Orthorhombic Cu6BiAsTe8 from first principles

Cu6BiAsTe8 was built from Cu3AsTe4 (I-42m) by replacing 50% of the As by Bi in an ordered pattern.

Method
We optimised the atoms and lattice with plane-wave r2SCAN in VASP, keeping the symmetry. For comparison we relaxed it with PBEsol (VASP) and the machine-learned potential PET-OMAD-S.

Computing times, on virtual CPUs of a shared Intel Xeon server
Method | k-points | One run
r2SCAN (VASP) | 5×5×4 | not given
r2SCAN (GPAW) | 5×5×4 | 20 min on 8 CPUs
PBEsol (VASP) | 5×5×4 | not given
mBEEF (VASP) | 5×5×4 | not given
PET-OMAD-S | n/a | under 1 s on 1 CPU
One run is the wall time to compute the 16-atom cell from scratch, at fixed geometry with those k-points, plus any analysis of its bands, orbitals and charges, which differs between methods.

The density of states is a broadened average over interpolated bands, and can be 20% or more from the value at the Fermi level itself.

Properties
Method | Formation energy (eV/atom) | Volume per atom (Å³) | Bulk modulus (GPa) | Density of states within 0.4 eV of E_F (states/eV per atom)
r2SCAN | −0.080 | 27.59 | n/a | 0.46
PBEsol | −0.005 | 26.90 | n/a | 0.48
PET-OMAD-S | 0.011 | 27.06 | 55 | n/a

It has no band gap in r2SCAN, and the states at the Fermi level are mainly Te p and Cu d.

Stability
At 0 K, PET-OMAD-S finds no imaginary vibration at the zone centre. Its r2SCAN energy of mixing from Cu3AsTe4 and Cu3BiTe4 in the I-42m structure is +7 meV/atom.

Structure
The crystal is orthorhombic (Amm2). Its primitive cell in extended XYZ format, in Å:
16
Lattice="0 -6.0316 -4.2841 0 -6.0316 4.2841 -8.5412 0 0" pbc="T T T"
Cu 0 -0.003 0
Cu -4.271 -6.015 0
Cu -6.359 -3.014 -2.121
Cu -2.183 -3.014 2.121
Cu -6.359 -3.014 2.121
Cu -2.183 -3.014 -2.121
Bi 0 -6.041 0
As -4.271 -12.058 0
Te 0 -4.319 -2.359
Te -4.271 -4.481 2.017
Te -6.142 -7.723 0
Te -2.058 -1.58 0
Te 0 -4.319 2.359
Te -4.271 -4.481 -2.017
Te -6.483 -1.58 0
Te -2.399 -7.723 0